Computed properties of TaNb3C4 (I4/mmm)

TaNb3C4 was modelled from NbB (Cmcm) by replacing 25% of the Nb by Ti in an ordered pattern, then replacing Ti by Ta, then replacing B by C.

How was it computed?
r2SCAN: meta-GGA DFT (our DFT code), gave the structure
HSE06: hybrid DFT (our DFT code), relaxed for itself
PBEsol: plane-wave DFT (our DFT code), relaxed for itself

Computing times, on virtual CPUs of a shared AMD EPYC server
Method | k-points | One run
r2SCAN (our DFT code) | 8×8×8 | 31 s on 1 CPU
PBEsol (our DFT code) | 8×8×8 | 29 s on 1 CPU
SCAN (VASP) | 8×8×8 | not given
HSE06 (our DFT code) | 7×7×7 | 36 s on 4 CPUs
PBEsol+DMFT (w2dynamics) | 8×8×8 | not given
One run is the wall time to compute the 8-atom cell from scratch, at fixed geometry with those k-points, plus any analysis of its bands, orbitals and charges, which differs between methods. DMFT's k-points and times are for primitive cells, which can have fewer atoms, and one run covers its bands and all the iterations of its loop.

An atom moved by 0.8 Å as the cell relaxed, so its bonds may not be those that it was built with. The cell's proportions changed by 45% as it relaxed. The formation energy's elemental references include diamond-cubic C. HSE06 tends to make a metal's bands too wide and its moments too large, so a GGA is often nearer to measurement. The density of states is a broadened average over interpolated bands, and can be 20% or more from the value at the Fermi level itself.

Where are the atoms?
The crystal is tetragonal (I4/mmm). Its primitive cell in extended XYZ format, in Å:
8
Lattice="3.1105 -0.5676 3.1619 -3.1105 0.5676 3.1619 2.305 -4.9817 0" pbc="T T T"
C -0.982 -0.981 3.952
C 2.135 -1.51 3.952
C 3.284 -4.02 2.371
C 0.173 -3.452 2.371
Ta 1.729 -3.736 0.79
Nb 1.729 -3.736 3.952
Nb 0.576 -1.245 5.533
Nb 0.576 -1.245 2.371

What does the calculation predict?
Property | r2SCAN | HSE06 | PBEsol
Formation energy (eV/atom) | −0.712 | −0.715 | −0.652
Volume per atom (Å³) | 11.21 | 11.03 | 10.99
Bulk modulus (GPa) | n/a | n/a | 328
Density of states within 0.4 eV of E_F (states/eV per atom) | 0.34 | 0.27 | 0.35

It has no band gap in r2SCAN, and the states at the Fermi level are mainly Nb d. It has none in HSE06 either. Dynamical mean-field theory (PBEsol+DMFT in w2dynamics; U = 3 eV and J = 0.48 eV on Nb d) describes the paramagnet at 600 K. Such results depend on U and J. The paramagnet is a Fermi liquid. It has a mass enhancement of 1.0 and no large unscreened d moment.

What has been measured?
A sample of this composition has been made, with a cell that fits Fm-3m (Demirskyi et al., 2022).

What is known of its stability?
At 0 K, r2SCAN finds no imaginary vibration at the zone centre.